Relaxed structures: IrCoAl2

Films of IrCoAl2 with (110) faces were cut to different thicknesses. Each has the bulk's composition, and bare surfaces. The in-plane lattice was held at the bulk's, and all atoms relaxed.

The (110) surface of IrCoAl2 (P4/mmm), 4.1 Å film, spin-polarized, relaxed in PBEsol (VASP):
8
Lattice="5.7918 0 0 0 4.1322 0 0 0 15.0661" pbc="T T F"
Al 1.426 2.066 6.354
Al 4.366 2.066 6.354
Ir 0 0 6.528
Co 2.896 0 6.764
Co 2.896 2.066 8.302
Ir 0 2.066 8.538
Al 1.426 0 8.712
Al 4.366 0 8.712

The (110) surface of IrCoAl2 (P4/mmm), 6.2 Å film, spin-polarized, relaxed in PBEsol (VASP):
12
Lattice="5.7918 0 0 0 4.1322 0 0 0 17.1323" pbc="T T F"
Al 1.502 2.066 6.424
Al 4.29 2.066 6.424
Ir 0 0 6.555
Co 2.896 0 6.613
Al 1.521 0 8.566
Al 4.271 0 8.566
Ir 0 2.066 8.566
Co 2.896 2.066 8.566
Co 2.896 0 10.52
Ir 0 0 10.577
Al 1.502 2.066 10.708
Al 4.29 2.066 10.708

The (110) surface of IrCoAl2 (P4/mmm), 8.3 Å film, spin-polarized, relaxed in PBEsol (VASP):
16
Lattice="5.7918 0 0 0 4.1322 0 0 0 19.1984" pbc="T T F"
Al 1.499 2.066 6.404
Al 4.293 2.066 6.404
Ir 0 0 6.561
Co 2.896 0 6.619
Al 1.529 0 8.562
Al 4.263 0 8.562
Ir 0 2.066 8.594
Co 2.896 2.066 8.58
Ir 0 0 10.604
Co 2.896 0 10.618
Al 1.529 2.066 10.636
Al 4.263 2.066 10.636
Ir 0 2.066 12.638
Co 2.896 2.066 12.58
Al 1.499 0 12.794
Al 4.293 0 12.794
